Relaxed structures: HfPt2Au

Films of HfPt2Au with (110) faces were cut to different thicknesses. Each has the bulk's composition, and bare surfaces. The in-plane lattice was held at the bulk's, and all atoms relaxed.

HfPt2Au (P4/mmm), relaxed in r2SCAN:
{"group": "P4/mmm", "cell": {"a": 3.468, "c": 5.692}, "sites": [["Au", "1b", 0, 0, 0.5], ["Hf", "1a", 0, 0, 0], ["Pt", "2h", 0.5, 0.5, 0.2481]]}

HfPt2Au (P4/mmm), relaxed in PBEsol:
{"group": "P4/mmm", "cell": {"a": 3.444, "c": 5.657}, "sites": [["Au", "1b", 0, 0, 0.5], ["Hf", "1a", 0, 0, 0], ["Pt", "2h", 0.5, 0.5, 0.2492]]}

HfPt2Au (P4/mmm), relaxed in r2SCAN+SOC:
{"group": "P4/mmm", "cell": {"a": 3.463, "c": 5.68}, "sites": [["Au", "1b", 0, 0, 0.5], ["Hf", "1a", 0, 0, 0], ["Pt", "2h", 0.5, 0.5, 0.2493]]}

The (110) surface of HfPt2Au (P4/mmm), 4.9 Å film, relaxed in r2SCAN:
8
Lattice="5.6919 0 0 0 4.9038 0 0 0 15.4357" pbc="T T F"
Au 2.846 2.452 6.252
Pt 1.417 0 6.635
Pt 4.275 0 6.635
Hf 0 2.452 6.585
Pt 1.417 2.452 8.8
Pt 4.275 2.452 8.8
Hf 0 0 8.851
Au 2.846 0 9.184

The (110) surface of HfPt2Au (P4/mmm), 4.9 Å film, relaxed in PBEsol:
8
Lattice="5.6571 0 0 0 4.8708 0 0 0 15.4357" pbc="T T F"
Au 2.829 2.435 6.281
Hf 0 2.435 6.566
Pt 1.411 0 6.656
Pt 4.247 0 6.656
Pt 1.411 2.435 8.78
Pt 4.247 2.435 8.78
Hf 0 0 8.87
Au 2.829 0 9.155

The (110) surface of HfPt2Au (P4/mmm), 4.9 Å film, relaxed in r2SCAN+SOC:
8
Lattice="5.6796 0 0 0 4.8975 0 0 0 15.4357" pbc="T T F"
Au 2.84 2.449 6.269
Pt 1.418 0 6.635
Pt 4.262 0 6.635
Hf 0 2.449 6.58
Pt 1.418 2.449 8.801
Pt 4.262 2.449 8.801
Hf 0 0 8.855
Au 2.84 0 9.167

The (110) surface of HfPt2Au (P4/mmm), 7.3 Å film, relaxed in r2SCAN:
12
Lattice="5.6919 0 0 0 4.9038 0 0 0 17.8714" pbc="T T F"
Au 2.846 2.452 6.316
Pt 1.403 0 6.582
Pt 4.289 0 6.582
Hf 0 2.452 6.603
Hf 0 0 8.936
Au 2.846 0 8.936
Pt 1.416 2.452 8.936
Pt 4.276 2.452 8.936
Pt 1.403 0 11.289
Pt 4.289 0 11.289
Hf 0 2.452 11.269
Au 2.846 2.452 11.555

The (110) surface of HfPt2Au (P4/mmm), 7.3 Å film, relaxed in PBEsol:
12
Lattice="5.6571 0 0 0 4.8708 0 0 0 17.8714" pbc="T T F"
Au 2.829 2.435 6.383
Pt 1.398 0 6.601
Pt 4.259 0 6.601
Hf 0 2.435 6.591
Hf 0 0 8.936
Au 2.829 0 8.936
Pt 1.404 2.435 8.936
Pt 4.253 2.435 8.936
Pt 1.398 0 11.27
Pt 4.259 0 11.27
Hf 0 2.435 11.281
Au 2.829 2.435 11.489

The (110) surface of HfPt2Au (P4/mmm), 7.3 Å film, relaxed in r2SCAN+SOC:
12
Lattice="5.6796 0 0 0 4.8975 0 0 0 17.8714" pbc="T T F"
Au 2.84 2.449 6.337
Pt 1.407 0 6.585
Pt 4.272 0 6.585
Hf 0 2.449 6.598
Hf 0 0 8.936
Au 2.84 0 8.936
Pt 1.416 2.449 8.936
Pt 4.264 2.449 8.936
Pt 1.407 0 11.287
Pt 4.272 0 11.287
Hf 0 2.449 11.273
Au 2.84 2.449 11.534

The (110) surface of HfPt2Au (P4/mmm), 9.7 Å film, relaxed in r2SCAN:
16
Lattice="5.6919 0 0 0 4.9038 0 0 0 20.3072" pbc="T T F"
Au 2.846 2.452 6.251
Hf 0 2.452 6.523
Pt 1.423 0 6.651
Pt 4.269 0 6.651
Pt 1.405 2.452 8.826
Pt 4.287 2.452 8.826
Hf 0 0 8.941
Au 2.846 0 9.071
Au 2.846 2.452 11.236
Hf 0 2.452 11.366
Pt 1.405 0 11.481
Pt 4.287 0 11.481
Pt 1.423 2.452 13.656
Pt 4.269 2.452 13.656
Hf 0 0 13.784
Au 2.846 0 14.057

The (110) surface of HfPt2Au (P4/mmm), 9.7 Å film, relaxed in PBEsol:
16
Lattice="5.6571 0 0 0 4.8708 0 0 0 20.3072" pbc="T T F"
Au 2.829 2.435 6.295
Hf 0 2.435 6.518
Pt 1.422 0 6.686
Pt 4.236 0 6.686
Pt 1.399 2.435 8.816
Pt 4.258 2.435 8.816
Hf 0 0 8.962
Au 2.829 0 9.099
Au 2.829 2.435 11.209
Hf 0 2.435 11.345
Pt 1.399 0 11.491
Pt 4.258 0 11.491
Pt 1.422 2.435 13.621
Pt 4.236 2.435 13.621
Hf 0 0 13.789
Au 2.829 0 14.012

The (110) surface of HfPt2Au (P4/mmm), 9.7 Å film, relaxed in r2SCAN+SOC:
16
Lattice="5.6796 0 0 0 4.8975 0 0 0 20.3072" pbc="T T F"
Au 2.84 2.449 6.266
Hf 0 2.449 6.519
Pt 1.427 0 6.655
Pt 4.252 0 6.655
Pt 1.407 2.449 8.826
Pt 4.273 2.449 8.826
Hf 0 0 8.945
Au 2.84 0 9.072
Au 2.84 2.449 11.235
Hf 0 2.449 11.362
Pt 1.407 0 11.481
Pt 4.273 0 11.481
Pt 1.427 2.449 13.652
Pt 4.252 2.449 13.652
Hf 0 0 13.788
Au 2.84 0 14.042

The (110) surface of HfPt2Au (P4/mmm), 12.2 Å film, relaxed in r2SCAN:
20
Lattice="5.6919 0 0 0 4.9038 0 0 0 22.7429" pbc="T T F"
Au 2.846 2.452 6.29
Pt 1.415 0 6.602
Pt 4.277 0 6.602
Hf 0 2.452 6.558
Hf 0 0 8.903
Pt 1.412 2.452 8.89
Pt 4.28 2.452 8.89
Au 2.846 0 8.987
Pt 1.398 0 11.371
Pt 4.293 0 11.371
Hf 0 2.452 11.371
Au 2.846 2.452 11.371
Hf 0 0 13.84
Au 2.846 0 13.756
Pt 1.412 2.452 13.853
Pt 4.28 2.452 13.853
Pt 1.415 0 16.141
Pt 4.277 0 16.141
Hf 0 2.452 16.184
Au 2.846 2.452 16.453

The (110) surface of HfPt2Au (P4/mmm), 12.2 Å film, relaxed in PBEsol:
20
Lattice="5.6571 0 0 0 4.8708 0 0 0 22.7429" pbc="T T F"
Au 2.829 2.435 6.356
Pt 1.411 0 6.636
Pt 4.246 0 6.636
Hf 0 2.435 6.568
Hf 0 0 8.923
Pt 1.406 2.435 8.899
Pt 4.251 2.435 8.899
Au 2.829 0 9.007
Pt 1.395 0 11.371
Pt 4.262 0 11.371
Hf 0 2.435 11.371
Au 2.829 2.435 11.371
Au 2.829 0 13.736
Hf 0 0 13.82
Pt 1.406 2.435 13.843
Pt 4.251 2.435 13.843
Pt 1.411 0 16.107
Pt 4.246 0 16.107
Hf 0 2.435 16.175
Au 2.829 2.435 16.387

The (110) surface of HfPt2Au (P4/mmm), 12.2 Å film, relaxed in r2SCAN+SOC:
20
Lattice="5.6796 0 0 0 4.8975 0 0 0 22.7429" pbc="T T F"
Au 2.84 2.449 6.306
Pt 1.418 0 6.606
Pt 4.262 0 6.606
Hf 0 2.449 6.554
Hf 0 0 8.906
Pt 1.413 2.449 8.891
Pt 4.266 2.449 8.891
Au 2.84 0 8.99
Pt 1.4 0 11.371
Pt 4.279 0 11.371
Hf 0 2.449 11.371
Au 2.84 2.449 11.371
Hf 0 0 13.837
Au 2.84 0 13.753
Pt 1.413 2.449 13.852
Pt 4.266 2.449 13.852
Pt 1.418 0 16.137
Pt 4.262 0 16.137
Hf 0 2.449 16.188
Au 2.84 2.449 16.437
